Relaxed structures: Pd3Au3Sn2

In Pd3Au3Sn2, every Sn atom was replaced by Al, In or Sb. Each began in the structure of Pd3Au3Sn2, and the atoms and the lattice relaxed within its symmetry.

Pd3Au3Al2 (R-3m), held on the lattice of Pd3Au3Sn2, relaxed in PBE (VASP):
{"group": "R-3m", "cell": {"a": 4.601, "c": 23.725}, "sites": [["Al", "6c", 0, 0, 0.2749], ["Au", "3b", 0, 0, 0.5], ["Au", "6c", 0, 0, 0.1162], ["Pd", "3a", 0, 0, 0], ["Pd", "6c", 0, 0, 0.3835]]}
